Relaxed structures: In4GaAl2P7

One point defect at a time was put into In4GaAl2P7: Al vacancy (site 1 of 2); Ga-on-Al antisite (site 1 of 2). The perfect cell has 28 atoms. Its lattice was held, and the atoms relaxed.

In4GaAl2P7 (Imm2), relaxed in HSE06:
{"group": "Imm2", "cell": {"a": 4.038, "b": 4.04, "c": 40.037}, "sites": [["Al", "2a", 0, 0, 0.8559], ["Al", "2a", 0, 0, 0.9969], ["Ga", "2a", 0, 0, 0.2904], ["In", "2a", 0, 0, 0.1435], ["In", "2a", 0, 0, 0.4263], ["In", "2a", 0, 0, 0.5674], ["In", "2a", 0, 0, 0.7196], ["P", "2b", 0, 0.5, 0.1055], ["P", "2b", 0, 0.5, 0.2579], ["P", "2b", 0, 0.5, 0.388], ["P", "2b", 0, 0.5, 0.529], ["P", "2b", 0, 0.5, 0.6816], ["P", "2b", 0, 0.5, 0.8234], ["P", "2b", 0, 0.5, 0.9647]]}

A neutral Al vacancy (site 1 of 2) in In4GaAl2P7 (Imm2), 28-atom cell, spin-polarized, relaxed in HSE06:
27
Lattice="4.04 4.0381 0 4.04 -4.0381 0 -2.02 2.019 -20.0183" pbc="T T T"
Al 1.899 1.807 -19.988
P -0.643 1.583 -19.629
P 3.852 1.892 -18.704
In 3.714 4.057 -17.416
In 3.778 0.412 -16.785
P 1.645 0.038 -15.588
P 1.898 4.085 -15.561
Al 1.853 2.055 -14.258
Al 5.914 2.072 -14.256
P 3.909 2.041 -12.949
P -0.132 2.078 -12.938
Ga 3.971 0.042 -11.591
Ga 3.975 4.071 -11.614
P 1.977 0.033 -10.28
P 6.024 0.027 -10.296
In 2.088 -2.004 -8.74
In 2.093 2.059 -8.727
P 4.127 -2.019 -7.205
P 4.142 2.045 -7.195
In 4.203 0.003 -5.68
In 0.274 0.017 -5.63
P 6.276 -0.031 -4.212
P 2.295 0.048 -4.034
In 2.384 -2.113 -2.653
In 2.361 2.154 -2.497
P 4.371 -2.247 -1.073
P 4.505 2.003 -0.971

A neutral Al vacancy (site 1 of 2) in In4GaAl2P7 (Imm2), 28-atom cell, spin-polarized, relaxed in PBEsol:
27
Lattice="4.0241 4.0272 0 4.0241 -4.0272 0 -2.012 2.0136 -19.951" pbc="T T T"
Al 1.76 1.842 -19.865
P -0.858 1.746 -19.689
P 3.821 1.963 -18.716
In 3.787 4.119 -17.353
In 3.847 0.44 -16.795
P 1.725 0.045 -15.556
P 1.952 4.093 -15.526
Al 1.906 2.056 -14.23
Al 5.949 2.076 -14.218
P 3.945 2.042 -12.908
P -0.075 2.071 -12.891
Ga -0.024 0.03 -11.577
Ga 3.992 0.044 -11.557
P 2.007 4.047 -10.266
P 2.002 0.022 -10.243
In 2.094 -2.013 -8.706
In 2.089 2.046 -8.698
P 4.118 -2.044 -7.159
P 4.126 2.016 -7.165
In 0.271 -0.022 -5.59
In 4.159 -0.017 -5.65
P 6.227 -0.068 -4.189
P 2.27 -0.024 -3.973
In 2.319 -2.186 -2.576
In 2.272 2.096 -2.496
P 4.321 -2.289 -0.956
P 4.374 2.008 -0.982

A neutral Al vacancy (site 1 of 2) in In4GaAl2P7 (Imm2), 28-atom cell, spin-polarized, relaxed in r2SCAN:
27
Lattice="4.0347 4.0385 0 4.0347 -4.0385 0 -2.0173 2.0193 -20.0588" pbc="T T T"
Al 1.907 1.832 -20.02
P -0.62 1.591 -19.631
P 3.861 1.888 -18.736
In 3.728 4.054 -17.435
In 3.782 0.368 -16.844
P 1.658 0.019 -15.612
P 1.899 4.064 -15.589
Al 1.859 2.038 -14.286
Al 5.906 2.052 -14.284
P 3.907 2.029 -12.97
P -0.128 2.064 -12.965
Ga 3.962 0.029 -11.62
Ga 3.968 4.062 -11.642
P 1.971 0.027 -10.312
P 6.011 0.021 -10.329
In 2.078 -2.009 -8.769
In 2.086 2.056 -8.755
P 4.115 -2.014 -7.228
P 4.13 2.051 -7.213
In 4.188 0.008 -5.697
In 0.268 0.028 -5.647
P 6.26 -0.013 -4.223
P 2.284 0.066 -4.042
In 2.365 -2.094 -2.657
In 2.354 2.175 -2.5
P 4.354 -2.212 -1.082
P 4.491 2.029 -0.952

A neutral Ga-on-Al antisite (site 1 of 2) in In4GaAl2P7 (Imm2), 28-atom cell, relaxed in HSE06:
28
Lattice="4.04 4.0381 0 4.04 -4.0381 0 -2.02 2.019 -20.0183" pbc="T T T"
Ga 2.02 -2.019 -19.893
Al 2.02 2.019 -19.893
P 0.003 2.019 -18.599
P 4.037 2.019 -18.599
In 0 0 -17.065
In 4.04 0 -17.065
P 2.02 0 -15.529
P 2.02 4.038 -15.529
Al 2.02 -2.019 -14.245
Al 2.02 2.019 -14.245
P 0 2.019 -12.945
P 4.04 2.019 -12.945
Ga 0 0 -11.627
Ga 4.04 0 -11.627
P 2.02 0 -10.325
P 2.02 4.038 -10.325
In 2.02 -2.019 -8.793
In 2.02 2.019 -8.793
P 4.04 -2.019 -7.271
P 4.04 2.019 -7.271
In 0 0 -5.748
In 4.04 0 -5.749
P 2.02 0 -4.226
P 6.06 0 -4.226
In 2.02 -2.019 -2.704
In 2.02 2.019 -2.704
P 4.04 -2.016 -1.169
P 4.04 2.016 -1.169

A neutral Ga-on-Al antisite (site 1 of 2) in In4GaAl2P7 (Imm2), 28-atom cell, relaxed in PBEsol:
28
Lattice="4.0241 4.0272 0 4.0241 -4.0272 0 -2.012 2.0136 -19.951" pbc="T T T"
Ga 2.012 -2.014 -19.826
Al 2.012 2.014 -19.826
P -0.002 2.014 -18.538
P 4.026 2.014 -18.538
In 0 0 -17.009
In 4.024 0 -17.009
P 2.012 0.001 -15.476
P 2.012 4.026 -15.476
Al 2.012 -2.014 -14.195
Al 2.012 2.014 -14.194
P 0 2.014 -12.894
P 4.024 2.014 -12.894
Ga 0 0 -11.587
Ga 4.024 0 -11.587
P 2.012 0 -10.294
P 2.012 4.027 -10.294
In 2.012 -2.014 -8.767
In 2.012 2.014 -8.767
P 4.024 -2.014 -7.248
P 4.024 2.014 -7.248
In 0 0 -5.729
In 4.024 0 -5.732
P 2.014 0 -4.211
P 6.035 0 -4.211
In 2.012 -2.014 -2.695
In 2.012 2.014 -2.695
P 4.024 -2.016 -1.162
P 4.024 2.016 -1.162

A neutral Ga-on-Al antisite (site 1 of 2) in In4GaAl2P7 (Imm2), 28-atom cell, relaxed in r2SCAN:
28
Lattice="4.0347 4.0385 0 4.0347 -4.0385 0 -2.0173 2.0193 -20.0588" pbc="T T T"
Ga 2.017 -2.019 -19.931
Al 2.017 2.019 -19.931
P 0.001 2.019 -18.638
P 4.034 2.019 -18.638
In 0 0 -17.099
In 4.035 0 -17.099
P 2.017 0.001 -15.555
P 2.017 4.038 -15.555
Al 2.017 -2.019 -14.271
Al 2.017 2.019 -14.271
P 0 2.019 -12.968
P 4.035 2.019 -12.968
Ga 0 0 -11.653
Ga 4.035 0 -11.653
P 2.017 0 -10.354
P 2.017 4.038 -10.354
In 2.017 -2.019 -8.817
In 2.017 2.019 -8.817
P 4.035 -2.02 -7.289
P 4.035 2.02 -7.289
In 0 0 -5.761
In 4.035 0 -5.763
P 2.018 0 -4.233
P 6.051 0 -4.233
In 2.017 -2.019 -2.707
In 2.017 2.019 -2.707
P 4.035 -2.019 -1.164
P 4.035 2.019 -1.164
